Relaxed structures: BaSrPdAg

In BaSrPdAg, a fraction x of the Sr atoms was replaced by Ca. Every composition used one cell of 12 atoms with 3 of these sites, and the atoms and the lattice relaxed.

BaSrPdAg (C2), relaxed in r2SCAN (our DFT code):
{"group": "C2", "cell": {"a": 4.445, "b": 11.848, "c": 4.754, "beta": 90.06}, "sites": [["Ag", "2b", 0, 0.4213, 0.5], ["Ba", "2a", 0, 0.9997, 0], ["Pd", "2a", 0, 0.286, 0], ["Sr", "2b", 0, 0.7215, 0.5]]}

BaSrPdAg (C2), relaxed in PBEsol (our DFT code):
{"group": "C2", "cell": {"a": 4.366, "b": 11.615, "c": 4.692, "beta": 90.08}, "sites": [["Ag", "2b", 0, 0.4218, 0.5], ["Ba", "2a", 0, 0, 0], ["Pd", "2a", 0, 0.2861, 0], ["Sr", "2b", 0, 0.7206, 0.5]]}

BaSrPdAg (C2), relaxed in r2SCAN+D3(BJ) (our DFT code):
{"group": "C2", "cell": {"a": 4.4, "b": 11.721, "c": 4.721, "beta": 90.06}, "sites": [["Ag", "2b", 0, 0.4224, 0.5], ["Ba", "2a", 0, 0.0007, 0], ["Pd", "2a", 0, 0.2845, 0], ["Sr", "2b", 0, 0.7209, 0.5]]}

BaSrPdAg (C2), relaxed in HISS (our DFT code):
{"group": "C2", "cell": {"a": 4.469, "b": 12.015, "c": 4.836, "beta": 90.01}, "sites": [["Ag", "2b", 0, 0.4216, 0.5], ["Ba", "2a", 0, 0.9987, 0], ["Pd", "2a", 0, 0.2861, 0], ["Sr", "2b", 0, 0.722, 0.5]]}

BaSrPdAg (C2), relaxed in HSE06 (our DFT code):
{"group": "C2", "cell": {"a": 4.46, "b": 11.976, "c": 4.822, "beta": 90.02}, "sites": [["Ag", "2b", 0, 0.4217, 0.5], ["Ba", "2a", 0, 0.9988, 0], ["Pd", "2a", 0, 0.2863, 0], ["Sr", "2b", 0, 0.7218, 0.5]]}

BaSrPdAg (C2), relaxed in vdW-DF (SIESTA):
{"group": "C2", "cell": {"a": 4.473, "b": 12.071, "c": 4.832, "beta": 90.02}, "sites": [["Ag", "2b", 0, 0.4271, 0.5], ["Ba", "2a", 0, 0.0003, 0], ["Pd", "2a", 0, 0.2806, 0], ["Sr", "2b", 0, 0.7206, 0.5]]}

Ba3Sr2CaPd3Ag3 (C2), relaxed in PBEsol (our DFT code):
{"group": "C2", "cell": {"a": 10.294, "b": 11.524, "c": 6.359, "beta": 112.39}, "sites": [["Ag", "2b", 0, 0.5911, 0.5], ["Ag", "4c", 0.1624, 0.0862, 0.8267], ["Ba", "2a", 0, 0.6696, 0], ["Ba", "4c", 0.1686, 0.1681, 0.3333], ["Ca", "2b", 0, 0.8901, 0.5], ["Pd", "2a", 0, 0.9492, 0], ["Pd", "4c", 0.1725, 0.4514, 0.3425], ["Sr", "4c", 0.1672, 0.3871, 0.8349]]}

Ba3Sr2CaPd3Ag3 (C2), relaxed in r2SCAN+D3(BJ) (our DFT code):
{"group": "C2", "cell": {"a": 10.352, "b": 11.629, "c": 6.4, "beta": 112.28}, "sites": [["Ag", "2b", 0, 0.5918, 0.5], ["Ag", "4c", 0.1623, 0.0866, 0.8267], ["Ba", "2a", 0, 0.6703, 0], ["Ba", "4c", 0.1686, 0.1687, 0.3336], ["Ca", "2b", 0, 0.8901, 0.5], ["Pd", "2a", 0, 0.9479, 0], ["Pd", "4c", 0.1728, 0.45, 0.3421], ["Sr", "4c", 0.1674, 0.3875, 0.835]]}

Ba3Sr2CaPd3Ag3 (C2), relaxed in HISS (our DFT code):
{"group": "C2", "cell": {"a": 10.587, "b": 11.899, "c": 6.537, "beta": 112.57}, "sites": [["Ag", "2b", 0, 0.5907, 0.5], ["Ag", "4c", 0.1627, 0.0858, 0.8268], ["Ba", "2a", 0, 0.6692, 0], ["Ba", "4c", 0.1683, 0.1668, 0.3335], ["Ca", "2b", 0, 0.8907, 0.5], ["Pd", "2a", 0, 0.9494, 0], ["Pd", "4c", 0.1718, 0.4514, 0.3414], ["Sr", "4c", 0.1677, 0.3888, 0.835]]}

Ba3Sr2CaPd3Ag3 (C2), relaxed in HSE06 (our DFT code):
{"group": "C2", "cell": {"a": 10.553, "b": 11.862, "c": 6.518, "beta": 112.52}, "sites": [["Ag", "2b", 0, 0.5907, 0.5], ["Ag", "4c", 0.1626, 0.0859, 0.8268], ["Ba", "2a", 0, 0.6693, 0], ["Ba", "4c", 0.1685, 0.1669, 0.3337], ["Ca", "2b", 0, 0.8908, 0.5], ["Pd", "2a", 0, 0.9493, 0], ["Pd", "4c", 0.1723, 0.4515, 0.3418], ["Sr", "4c", 0.1675, 0.3884, 0.835]]}

Ba3Sr2CaPd3Ag3 (C2), relaxed in vdW-DF (SIESTA):
{"group": "C2", "cell": {"a": 10.6, "b": 11.974, "c": 6.542, "beta": 112.72}, "sites": [["Ag", "2b", 0, 0.5978, 0.5], ["Ag", "4c", 0.1629, 0.0903, 0.827], ["Ba", "2a", 0, 0.6693, 0], ["Ba", "4c", 0.1682, 0.1678, 0.3328], ["Ca", "2b", 0, 0.8897, 0.5], ["Pd", "2a", 0, 0.9449, 0], ["Pd", "4c", 0.1733, 0.4465, 0.3419], ["Sr", "4c", 0.1664, 0.3872, 0.8341]]}

Ba3SrCa2Pd3Ag3 (C2), relaxed in PBEsol (our DFT code):
{"group": "C2", "cell": {"a": 10.235, "b": 11.443, "c": 6.312, "beta": 112.78}, "sites": [["Ag", "2a", 0, 0.2502, 0], ["Ag", "4c", 0.1707, 0.7556, 0.3401], ["Ba", "2b", 0, 0.3362, 0.5], ["Ba", "4c", 0.1647, 0.8373, 0.8336], ["Ca", "4c", 0.1662, 0.0565, 0.3325], ["Pd", "2b", 0, 0.6174, 0.5], ["Pd", "4c", 0.1595, 0.1146, 0.8202], ["Sr", "2a", 0, 0.5537, 0]]}

Ba3SrCa2Pd3Ag3 (C2), relaxed in r2SCAN+D3(BJ) (our DFT code):
{"group": "C2", "cell": {"a": 10.284, "b": 11.549, "c": 6.348, "beta": 112.65}, "sites": [["Ag", "2a", 0, 0.2506, 0], ["Ag", "4c", 0.1708, 0.756, 0.3401], ["Ba", "2b", 0, 0.3367, 0.5], ["Ba", "4c", 0.1648, 0.8379, 0.8333], ["Ca", "4c", 0.1658, 0.0566, 0.3323], ["Pd", "2b", 0, 0.6161, 0.5], ["Pd", "4c", 0.1593, 0.1134, 0.8208], ["Sr", "2a", 0, 0.5541, 0]]}

BaCaPdAg (C2), relaxed in r2SCAN (our DFT code):
{"group": "C2", "cell": {"a": 4.298, "b": 11.598, "c": 4.672, "beta": 90.03}, "sites": [["Ag", "2b", 0, 0.4187, 0.5], ["Ba", "2a", 0, 0.0053, 0], ["Ca", "2b", 0, 0.7241, 0.5], ["Pd", "2a", 0, 0.2804, 0]]}

BaCaPdAg (C2), relaxed in PBEsol (our DFT code):
{"group": "C2", "cell": {"a": 4.213, "b": 11.374, "c": 4.632, "beta": 90.04}, "sites": [["Ag", "2b", 0, 0.4198, 0.5], ["Ba", "2a", 0, 0.005, 0], ["Ca", "2b", 0, 0.723, 0.5], ["Pd", "2a", 0, 0.2806, 0]]}

BaCaPdAg (C2), relaxed in r2SCAN+D3(BJ) (our DFT code):
{"group": "C2", "cell": {"a": 4.242, "b": 11.478, "c": 4.649, "beta": 90.03}, "sites": [["Ag", "2b", 0, 0.4202, 0.5], ["Ba", "2a", 0, 0.0057, 0], ["Ca", "2b", 0, 0.7231, 0.5], ["Pd", "2a", 0, 0.2795, 0]]}

BaCaPdAg (C2), relaxed in HISS (our DFT code):
{"group": "C2", "cell": {"a": 4.336, "b": 11.706, "c": 4.761, "beta": 90.04}, "sites": [["Ag", "2b", 0, 0.4193, 0.5], ["Ba", "2a", 0, 0.0046, 0], ["Ca", "2b", 0, 0.7239, 0.5], ["Pd", "2a", 0, 0.2807, 0]]}

BaCaPdAg (C2), relaxed in HSE06 (our DFT code):
{"group": "C2", "cell": {"a": 4.323, "b": 11.674, "c": 4.741, "beta": 90.03}, "sites": [["Ag", "2b", 0, 0.4193, 0.5], ["Ba", "2a", 0, 0.0047, 0], ["Ca", "2b", 0, 0.7239, 0.5], ["Pd", "2a", 0, 0.2806, 0]]}

BaCaPdAg (C2), relaxed in vdW-DF (SIESTA):
{"group": "C2", "cell": {"a": 4.333, "b": 11.82, "c": 4.773, "beta": 90.01}, "sites": [["Ag", "2b", 0, 0.4239, 0.5], ["Ba", "2a", 0, 0.0045, 0], ["Ca", "2b", 0, 0.723, 0.5], ["Pd", "2a", 0, 0.2772, 0]]}
